Relaxed structures: Cd4Zn2Se3Te3

The amount of Al in Cd4Zn2Se3Te3 was varied, by putting it in place of one Cd atom (site 4 of 4) in cells of 36, 24 and 12 atoms. In each cell the atoms and the lattice relaxed.

Cd4Zn2Se3Te3 (Cm), relaxed in PBE (VASP):
{"group": "Cm", "cell": {"a": 16.388, "b": 4.414, "c": 10.59, "beta": 105.78}, "sites": [["Cd", "2a", 0.2226, 0.5, 0.9338], ["Cd", "2a", 0.269, 0.5, 0.5471], ["Cd", "2a", 0.3824, 0, 0.2743], ["Cd", "2a", 0.4445, 0, 0.8976], ["Se", "2a", 0.1455, 0.5, 0.6734], ["Se", "2a", 0.2574, 0, 0.3967], ["Se", "2a", 0.3173, 0, 0.0109], ["Te", "2a", 0.1036, 0.5, 0.0871], ["Te", "2a", 0.4342, 0.5, 0.727], ["Te", "2a", 0.4939, 0.5, 0.3547], ["Zn", "2a", 0.0623, 0, 0.6145], ["Zn", "2a", 0.1173, 0, 0.2329]]}

Al substituting for Cd (site 4 of 4) in Cd4Zn2Se3Te3 (Cm), 8.33% Al, relaxed in PBE (VASP):
36
Lattice="-8.1656 -6.6465 -0.0167 8.1656 -6.6465 0.0167 -2.8077 0 10.1525" pbc="T T T"
Al 4.317 -8.862 0.665
Cd -3.815 -6.648 0.669
Cd 4.35 -4.43 0.686
Cd 0.654 -11.033 1.073
Cd 0.654 -6.691 1.073
Cd 0.593 -2.216 1.094
Te 0.29 -8.862 2.813
Te -7.833 -6.62 2.758
Te 0.333 -4.458 2.775
Se -3.3 -2.216 3.078
Se -3.309 -11.063 3.306
Se -3.309 -6.661 3.306
Zn -2.132 -4.483 3.845
Zn -2.169 -8.862 3.9
Zn 6.033 -6.595 3.862
Cd 2.516 -8.862 4.572
Cd -5.674 -6.648 4.624
Cd 2.491 -4.429 4.641
Se -5.902 -8.862 6.137
Se 2.282 -6.666 6.133
Se -5.884 -4.412 6.116
Te -1.714 -8.862 6.541
Te -9.886 -6.659 6.514
Te -1.72 -4.418 6.531
Cd -0.129 -11.063 7.35
Cd -0.129 -6.661 7.35
Cd -0.135 -2.216 7.376
Zn -4.074 -8.862 7.793
Zn 4.08 -6.635 7.818
Zn -4.086 -4.442 7.801
Te -4.213 -11.074 9.284
Te -4.213 -6.65 9.284
Te -4.363 -2.216 9.352
Se -7.981 -8.862 10.035
Se 0.326 -6.821 10.099
Se -7.839 -4.256 10.082

Al substituting for Cd (site 4 of 4) in Cd4Zn2Se3Te3 (Cm), 12.5% Al, relaxed in PBE (VASP):
24
Lattice="-8.1686 2.2191 -0.0161 0.0017 8.8828 -0.0057 2.8106 -4.4342 -10.1157" pbc="T T T"
Al -1.054 -2.211 -9.47
Cd -1.013 2.212 -9.457
Cd -4.687 4.501 -9.068
Cd -4.723 -0.042 -9.042
Te -5.007 2.235 -7.403
Te -5.076 6.662 -7.316
Se -0.504 -2.212 -7.039
Se -0.493 2.22 -6.824
Zn 0.685 0.033 -6.318
Zn 0.625 4.416 -6.231
Cd -2.839 6.67 -5.566
Cd -2.858 2.219 -5.521
Se -3.1 -0.007 -4.02
Se -3.063 4.454 -4.024
Te -7.108 2.222 -3.656
Te -7.063 6.665 -3.571
Cd -5.478 4.406 -2.822
Cd -5.502 8.925 -2.788
Zn -1.293 -0.006 -2.349
Zn -1.272 4.449 -2.325
Te -1.401 6.67 -0.863
Te -1.54 2.215 -0.79
Se -5.064 4.267 -0.076
Se -5.022 9.046 -0.066

Al substituting for Cd (site 4 of 4) in Cd4Zn2Se3Te3 (Cm), 25% Al, relaxed in PBE (VASP):
12
Lattice="0 -4.5181 0 -8.1298 2.259 -0.0177 2.7939 0 -9.8791" pbc="T T T"
Se -2.098 0 -9.87
Al -1.096 -2.259 -9.265
Cd -4.623 0 -8.852
Te -5.016 -2.259 -7.221
Se -0.474 -2.259 -6.834
Zn 0.631 0 -6.167
Cd -2.821 -2.259 -5.427
Se -3.083 0 -3.958
Te -7.077 -2.259 -3.494
Cd -5.49 0 -2.722
Zn -1.328 0 -2.234
Te -1.509 -2.259 -0.756
